Relaxed structures: Ba2HgAsSb

One point defect at a time was put into Ba2HgAsSb: As vacancy; Ba vacancy (8-fold site); Ba vacancy (3-fold site). The perfect cell has 30 atoms. Its lattice was held, and the atoms relaxed.

Ba2HgAsSb (P-1), relaxed in r2SCAN:
{"group": "P-1", "cell": {"a": 4.765, "b": 8.124, "c": 10.004, "alpha": 73.52, "beta": 90.0, "gamma": 90.0}, "sites": [["As", "2i", 0.2501, 0.1626, 0.8253], ["Ba", "2i", 0.2499, 0.7682, 0.9698], ["Ba", "2i", 0.2499, 0.8099, 0.3988], ["Hg", "2i", 0.2501, 0.492, 0.735], ["Sb", "2i", 0.25, 0.3042, 0.3024]]}

Ba2HgAsSb (P-1), relaxed in PBEsol:
{"group": "P-1", "cell": {"a": 4.714, "b": 7.952, "c": 9.764, "alpha": 105.51, "beta": 90.0, "gamma": 90.0}, "sites": [["As", "2i", 0.2502, 0.8457, 0.8265], ["Ba", "2i", 0.2498, 0.2375, 0.9712], ["Ba", "2i", 0.2498, 0.1878, 0.4004], ["Hg", "2i", 0.2501, 0.5134, 0.7311], ["Sb", "2i", 0.25, 0.6921, 0.3038]]}

Ba2HgAsSb (P-1), relaxed in r2SCAN+D3(BJ):
{"group": "P-1", "cell": {"a": 4.749, "b": 8.03, "c": 9.876, "alpha": 105.88, "beta": 90.0, "gamma": 90.0}, "sites": [["As", "2i", 0.2501, 0.8418, 0.8251], ["Ba", "2i", 0.2499, 0.2356, 0.9712], ["Ba", "2i", 0.2499, 0.1872, 0.4001], ["Hg", "2i", 0.2501, 0.511, 0.7323], ["Sb", "2i", 0.25, 0.6935, 0.3025]]}

A neutral As vacancy in Ba2HgAsSb (P-1), 30-atom cell, relaxed in r2SCAN:
29
Lattice="8.1234 -4.7652 0.0303 -5.2502 0 -9.6133 8.1234 9.5305 0.0303" pbc="T T T"
Ba 0.793 1.266 -9.258
Ba 0.907 5.968 -9.271
Ba 8.892 5.87 -9.236
As 3.614 -3.538 -8.008
As 3.631 1.157 -8.003
As 3.713 5.96 -7.928
Hg -2.106 1.096 -7.089
Hg 6.047 1.258 -7.084
Hg 6.085 5.97 -6.952
Sb -0.438 -1.191 -6.685
Sb -0.586 3.563 -6.688
Sb 7.657 3.576 -6.643
Ba 3.214 3.55 -5.782
Ba 11.387 3.589 -5.756
Ba 3.427 -1.184 -5.691
Ba -0.572 1.12 -3.883
Ba 7.541 1.264 -3.855
Ba 7.847 5.962 -3.78
Sb 11.294 1.168 -2.888
Sb 3.464 1.153 -2.843
Sb 11.671 6.028 -2.836
Hg 4.833 3.662 -2.572
Hg 12.945 3.472 -2.528
Hg 5.522 -1.172 -2.259
As 7.241 3.576 -1.646
As 7.247 8.335 -1.65
Ba 1.988 -1.184 -0.368
Ba 10.066 3.575 -0.302
Ba 10.249 -1.2 -0.162

A neutral As vacancy in Ba2HgAsSb (P-1), 30-atom cell, relaxed in PBEsol:
29
Lattice="7.9512 -4.7145 0.0999 -5.2218 0 -9.475 7.9512 9.4289 0.0999" pbc="T T T"
Ba 0.665 1.247 -9.092
Ba 0.771 5.902 -9.088
Ba 8.588 5.819 -8.994
As 3.418 -3.505 -7.831
As 3.44 1.143 -7.838
As 3.523 5.9 -7.765
Hg -2.162 1.103 -6.939
Hg 5.818 1.221 -6.862
Hg 5.851 5.91 -6.72
Sb -0.51 -1.173 -6.546
Sb -0.641 3.521 -6.545
Sb 7.402 3.535 -6.431
Ba 3.27 -1.169 -5.552
Ba 3.101 3.511 -5.637
Ba 11.074 3.55 -5.536
Ba -0.565 1.121 -3.809
Ba 7.372 1.239 -3.714
Ba 7.673 5.899 -3.65
Sb 3.406 1.136 -2.778
Sb 11.065 1.157 -2.756
Sb 11.429 5.968 -2.708
Hg 4.767 3.627 -2.507
Hg 12.702 3.437 -2.398
Hg 5.378 -1.161 -2.193
As 7.136 3.539 -1.532
As 7.132 8.248 -1.532
Ba 1.98 -1.171 -0.332
Ba 9.9 3.536 -0.196
Ba 10.02 -1.192 -0.098

A neutral As vacancy in Ba2HgAsSb (P-1), 30-atom cell, relaxed in r2SCAN+D3(BJ):
29
Lattice="8.0298 -4.7491 0.073 -5.2405 0 -9.5466 8.0298 9.4983 0.073" pbc="T T T"
Ba 0.712 1.261 -9.176
Ba 0.823 5.946 -9.18
Ba 8.718 5.854 -9.106
As 3.504 -3.526 -7.909
As 3.519 1.149 -7.912
As 3.604 5.943 -7.834
Hg -2.142 1.1 -7.003
Hg 5.916 1.241 -6.964
Hg 5.95 5.955 -6.813
Sb -0.476 -1.184 -6.618
Sb -0.62 3.55 -6.613
Sb 7.512 3.562 -6.532
Ba 3.137 3.537 -5.705
Ba 3.337 -1.179 -5.61
Ba 11.2 3.578 -5.631
Ba -0.537 1.124 -3.845
Ba 7.459 1.252 -3.779
Ba 7.772 5.943 -3.71
Sb 3.416 1.153 -2.806
Sb 11.158 1.165 -2.809
Sb 11.536 6.005 -2.752
Hg 12.813 3.456 -2.459
Hg 4.792 3.656 -2.543
Hg 5.463 -1.172 -2.216
As 7.179 3.565 -1.591
As 7.183 8.307 -1.591
Ba 1.988 -1.182 -0.344
Ba 9.977 3.565 -0.236
Ba 10.11 -1.198 -0.133

A neutral Ba vacancy (8-fold site) in Ba2HgAsSb (P-1), 30-atom cell, relaxed in r2SCAN:
29
Lattice="8.1234 -4.7652 0.0303 -5.2502 0 -9.6133 8.1234 9.5305 0.0303" pbc="T T T"
Ba 0.871 1.161 -9.36
Ba 0.89 5.966 -9.354
Ba 8.986 5.97 -9.322
As 3.616 -3.589 -7.864
As 3.661 1.228 -7.897
As 3.605 5.931 -7.819
Hg 6.038 1.042 -7.068
Hg -2.141 1.414 -7.06
Hg 6.041 5.92 -7.02
Sb -0.692 -1.152 -6.803
Sb -0.353 3.575 -6.795
Sb 7.587 3.551 -6.71
Ba 3.352 3.51 -5.663
Ba 11.477 3.624 -5.647
Ba -0.177 1.135 -3.937
Ba 7.718 1.186 -3.858
Ba 7.944 6.012 -3.904
Sb 11.478 1.196 -2.779
Sb 3.358 1.24 -2.706
Sb 11.448 5.897 -2.66
Hg 4.825 -1.21 -2.61
Hg 4.925 3.6 -2.436
Hg 13.073 3.571 -2.436
As 7.285 -1.237 -1.786
As 7.376 3.612 -1.723
As 7.383 8.337 -1.699
Ba 2.01 -1.198 -0.224
Ba 10.006 -1.194 -0.194
Ba 10.116 3.573 -0.221

A neutral Ba vacancy (8-fold site) in Ba2HgAsSb (P-1), 30-atom cell, relaxed in PBEsol:
29
Lattice="7.9512 -4.7145 0.0999 -5.2218 0 -9.475 7.9512 9.4289 0.0999" pbc="T T T"
Ba 0.73 1.153 -9.204
Ba 0.748 5.907 -9.185
Ba 8.677 5.903 -9.082
As 3.401 -3.557 -7.677
As 3.431 1.22 -7.71
As 3.396 5.868 -7.646
Hg -2.2 1.375 -6.906
Hg 5.791 1.038 -6.841
Hg 5.802 5.861 -6.797
Sb -0.754 -1.141 -6.66
Sb -0.431 3.538 -6.679
Sb 7.329 3.509 -6.502
Ba 3.21 3.485 -5.504
Ba 11.141 3.574 -5.421
Ba -0.155 1.111 -3.897
Ba 7.766 5.958 -3.789
Ba 7.549 1.176 -3.739
Sb 3.298 1.226 -2.631
Sb 11.241 1.185 -2.629
Hg 4.751 -1.207 -2.55
Sb 11.194 5.837 -2.52
Hg 4.855 3.567 -2.376
Hg 12.825 3.542 -2.319
As 7.184 -1.234 -1.696
As 7.28 3.583 -1.624
As 7.273 8.253 -1.592
Ba 1.997 -1.181 -0.183
Ba 9.82 -1.183 -0.068
Ba 9.938 3.529 -0.104

A neutral Ba vacancy (8-fold site) in Ba2HgAsSb (P-1), 30-atom cell, relaxed in r2SCAN+D3(BJ):
29
Lattice="8.0298 -4.7491 0.073 -5.2405 0 -9.5466 8.0298 9.4983 0.073" pbc="T T T"
Ba 0.787 1.154 -9.286
Ba 0.804 5.949 -9.271
Ba 8.808 5.951 -9.201
As 3.521 1.201 -7.768
As 3.482 -3.558 -7.73
As 3.485 5.917 -7.718
Hg -2.189 1.414 -6.96
Hg 5.89 1.023 -6.932
Hg 5.907 5.91 -6.896
Sb -0.727 -1.144 -6.745
Sb -0.393 3.562 -6.732
Sb 7.435 3.536 -6.606
Ba 3.262 3.507 -5.574
Ba 11.264 3.605 -5.512
Ba -0.134 1.116 -3.929
Ba 7.63 1.184 -3.793
Ba 7.867 6.003 -3.849
Sb 3.339 1.229 -2.671
Sb 11.342 1.192 -2.686
Hg 4.791 -1.221 -2.605
Sb 11.309 5.881 -2.578
Hg 4.89 3.596 -2.41
Hg 12.935 3.564 -2.373
As 7.234 -1.243 -1.748
As 7.325 3.609 -1.675
As 7.32 8.312 -1.647
Ba 2.001 -1.183 -0.195
Ba 9.907 -1.193 -0.123
Ba 10.017 3.551 -0.136

A neutral Ba vacancy (3-fold site) in Ba2HgAsSb (P-1), 30-atom cell, relaxed in r2SCAN:
29
Lattice="8.1234 -4.7652 0.0303 -5.2502 0 -9.6133 8.1234 9.5305 0.0303" pbc="T T T"
Ba 0.806 1.171 -9.289
Ba 0.938 5.974 -9.243
Ba 8.95 5.983 -9.24
As 3.697 1.205 -7.977
As 3.648 -3.469 -7.892
As 3.745 5.855 -7.894
Hg -2.097 1.113 -7.066
Hg 6.079 1.219 -7.06
Hg 6.103 5.972 -6.974
Sb -0.515 3.563 -6.696
Sb 7.686 3.569 -6.646
Sb -0.472 -1.183 -6.534
Ba 11.531 3.561 -5.86
Ba 3.278 -1.139 -5.723
Ba 3.204 3.55 -5.742
Ba -0.479 1.18 -3.78
Ba 7.639 1.198 -3.807
Ba 7.9 5.977 -3.74
Sb 3.385 1.249 -2.97
Sb 11.563 5.876 -3.002
Sb 11.419 1.201 -2.891
Hg 4.926 3.646 -2.575
Hg 4.778 -1.201 -2.479
Hg 13.132 3.484 -2.52
As 7.221 -1.175 -1.622
As 7.291 3.58 -1.615
As 7.339 8.346 -1.551
Ba 10.082 -1.254 -0.322
Ba 10.159 3.62 -0.321

A neutral Ba vacancy (3-fold site) in Ba2HgAsSb (P-1), 30-atom cell, relaxed in PBEsol:
29
Lattice="7.9512 -4.7145 0.0999 -5.2218 0 -9.475 7.9512 9.4289 0.0999" pbc="T T T"
Ba 0.655 1.152 -9.09
Ba 0.78 5.906 -9.058
Ba 8.604 5.94 -8.983
As 3.436 -3.444 -7.75
As 3.504 1.194 -7.829
As 3.559 5.789 -7.766
Hg -2.176 1.149 -6.883
Hg 5.835 1.21 -6.817
Hg 5.864 5.876 -6.728
Sb -0.587 3.529 -6.538
Sb -0.59 -1.17 -6.351
Sb 7.447 3.527 -6.412
Ba 11.236 3.512 -5.664
Ba 3.114 -1.124 -5.597
Ba 3.069 3.518 -5.612
Ba -0.491 1.175 -3.706
Ba 7.47 1.186 -3.665
Ba 7.736 5.902 -3.595
Sb 3.32 1.234 -2.93
Sb 11.368 5.806 -2.921
Sb 11.195 1.196 -2.766
Hg 4.85 3.604 -2.533
Hg 4.704 -1.177 -2.438
Hg 12.92 3.44 -2.39
As 7.1 -1.159 -1.497
As 7.165 3.534 -1.483
As 7.257 8.267 -1.4
Ba 9.906 -1.24 -0.234
Ba 9.991 3.566 -0.25

A neutral Ba vacancy (3-fold site) in Ba2HgAsSb (P-1), 30-atom cell, relaxed in r2SCAN+D3(BJ):
29
Lattice="8.0298 -4.7491 0.073 -5.2405 0 -9.5466 8.0298 9.4983 0.073" pbc="T T T"
Ba 0.713 1.164 -9.196
Ba 0.844 5.953 -9.157
Ba 8.755 5.972 -9.113
As 3.579 1.201 -7.884
As 3.535 -3.482 -7.815
As 3.637 5.852 -7.821
Hg -2.139 1.111 -6.982
Hg 5.939 1.221 -6.928
Hg 5.967 5.955 -6.845
Sb -0.564 3.553 -6.626
Sb -0.514 -1.181 -6.459
Sb 7.546 3.56 -6.529
Ba 3.198 -1.143 -5.651
Ba 3.12 3.547 -5.672
Ba 11.335 3.545 -5.73
Ba -0.464 1.182 -3.753
Ba 7.566 1.193 -3.736
Ba 7.814 5.949 -3.667
Sb 3.326 1.24 -2.928
Sb 11.439 5.853 -2.909
Sb 11.301 1.203 -2.806
Hg 4.878 3.619 -2.553
Hg 4.723 -1.189 -2.437
Hg 13.026 3.473 -2.44
As 7.154 -1.167 -1.566
As 7.22 3.563 -1.555
As 7.312 8.324 -1.479
Ba 9.986 -1.248 -0.259
Ba 10.065 3.603 -0.264
